Relaxed structures: Sn2GeSi

In Sn2GeSi, a fraction x of the Si atoms was replaced by Pb. Every composition used one cell of 16 atoms with 4 of these sites, and the atoms and the lattice relaxed.

Sn2GeSi (C2/m), relaxed in PBEsol (VASP):
{"group": "C2/m", "cell": {"a": 7.381, "b": 4.262, "c": 14.328, "beta": 99.87}, "sites": [["Ge", "4i", 0.0912, 0.5, 0.7717], ["Si", "4i", 0.1597, 0, 0.4782], ["Sn", "4i", 0.0972, 0, 0.2934], ["Sn", "4i", 0.1524, 0.5, 0.9576]]}

Sn2GeSi (C2/m), relaxed in r2SCAN (GPAW):
{"group": "C2/m", "cell": {"a": 7.413, "b": 4.28, "c": 14.319, "beta": 99.94}, "sites": [["Ge", "4i", 0.0908, 0.5, 0.7725], ["Si", "4i", 0.1591, 0, 0.4771], ["Sn", "4i", 0.0974, 0, 0.2917], ["Sn", "4i", 0.1528, 0.5, 0.9589]]}

Sn8Ge4PbSi3 (Pm), relaxed in r2SCAN (GPAW):
{"group": "Pm", "cell": {"a": 7.54, "b": 4.346, "c": 14.474, "beta": 99.89}, "sites": [["Ge", "1a", 0.4071, 0, 0.2225], ["Ge", "1a", 0.5894, 0, 0.776], ["Ge", "1b", 0.0971, 0.5, 0.7783], ["Ge", "1b", 0.9083, 0.5, 0.2286], ["Pb", "1a", 0.8401, 0, 0.5216], ["Si", "1a", 0.1811, 0, 0.4718], ["Si", "1b", 0.3423, 0.5, 0.5219], ["Si", "1b", 0.6311, 0.5, 0.4682], ["Sn", "1a", 0.1002, 0, 0.2883], ["Sn", "1a", 0.3468, 0, 0.0395], ["Sn", "1a", 0.6531, 0, 0.9616], ["Sn", "1a", 0.9076, 0, 0.7224], ["Sn", "1b", 0.1548, 0.5, 0.9628], ["Sn", "1b", 0.4047, 0.5, 0.7089], ["Sn", "1b", 0.5895, 0.5, 0.286], ["Sn", "1b", 0.8469, 0.5, 0.0417]]}

Sn4Ge2PbSi (Cm), relaxed in PBEsol (VASP):
{"group": "Cm", "cell": {"a": 7.646, "b": 4.41, "c": 14.655, "beta": 99.97}, "sites": [["Ge", "2a", 0.0939, 0.5, 0.7819], ["Ge", "2a", 0.4077, 0, 0.2233], ["Pb", "2a", 0.3408, 0.5, 0.5219], ["Si", "2a", 0.1541, 0, 0.4618], ["Sn", "2a", 0.0939, 0, 0.2817], ["Sn", "2a", 0.1549, 0.5, 0.9651], ["Sn", "2a", 0.3469, 0, 0.0404], ["Sn", "2a", 0.4078, 0.5, 0.7238]]}

Sn4Ge2PbSi (Cm), relaxed in r2SCAN (GPAW):
{"group": "Cm", "cell": {"a": 7.657, "b": 4.425, "c": 14.67, "beta": 100.02}, "sites": [["Ge", "2a", 0.0925, 0.5, 0.7773], ["Ge", "2a", 0.406, 0, 0.2175], ["Pb", "2a", 0.1594, 0, 0.4778], ["Si", "2a", 0.346, 0.5, 0.5384], ["Sn", "2a", 0.092, 0, 0.2759], ["Sn", "2a", 0.1532, 0.5, 0.9603], ["Sn", "2a", 0.3444, 0, 0.0342], ["Sn", "2a", 0.4065, 0.5, 0.7187]]}

Sn8Ge4Pb3Si (Pm), relaxed in r2SCAN (GPAW):
{"group": "Pm", "cell": {"a": 7.792, "b": 4.467, "c": 14.904, "beta": 99.87}, "sites": [["Ge", "1a", 0.4019, 0, 0.2162], ["Ge", "1a", 0.5952, 0, 0.7832], ["Ge", "1b", 0.0963, 0.5, 0.7875], ["Ge", "1b", 0.9084, 0.5, 0.2185], ["Pb", "1a", 0.8675, 0, 0.5336], ["Pb", "1b", 0.3217, 0.5, 0.5291], ["Pb", "1b", 0.6496, 0.5, 0.4609], ["Si", "1a", 0.154, 0, 0.46], ["Sn", "1a", 0.092, 0, 0.2794], ["Sn", "1a", 0.3447, 0, 0.0359], ["Sn", "1a", 0.6555, 0, 0.9658], ["Sn", "1a", 0.9142, 0, 0.7308], ["Sn", "1b", 0.1557, 0.5, 0.9668], ["Sn", "1b", 0.4063, 0.5, 0.7287], ["Sn", "1b", 0.5894, 0.5, 0.2665], ["Sn", "1b", 0.8475, 0.5, 0.0372]]}

Sn2GePb (C2/m), relaxed in PBEsol (VASP):
{"group": "C2/m", "cell": {"a": 7.786, "b": 4.51, "c": 15.312, "beta": 99.79}, "sites": [["Ge", "4i", 0.0959, 0.5, 0.79], ["Pb", "4i", 0.1521, 0, 0.4557], ["Sn", "4i", 0.088, 0, 0.263], ["Sn", "4i", 0.1556, 0.5, 0.9662]]}
